Relaxed structures: Sn3Se4

In Sn3Se4, every Sn atom was replaced by Si or Pb. Each began in the structure of Sn3Se4, and the atoms and the lattice relaxed within its symmetry.

Pb3Se4 (C2/m), held on the lattice of Sn3Se4, relaxed in r2SCAN (VASP):
{"group": "C2/m", "cell": {"a": 15.495, "b": 4.03, "c": 6.997, "beta": 116.09}, "sites": [["Pb", "2a", 0, 0, 0], ["Pb", "4i", 0.2373, 0.5, 0.7194], ["Se", "4i", 0.1155, 0, 0.4542], ["Se", "4i", 0.1283, 0.5, 0.9655]]}

Pb3Se4 (C2/m), held on the lattice of Sn3Se4, relaxed in PBEsol (VASP):
{"group": "C2/m", "cell": {"a": 15.479, "b": 3.973, "c": 6.91, "beta": 115.89}, "sites": [["Pb", "2a", 0, 0, 0], ["Pb", "4i", 0.2422, 0.5, 0.7232], ["Se", "4i", 0.1156, 0, 0.4584], ["Se", "4i", 0.127, 0.5, 0.9571]]}
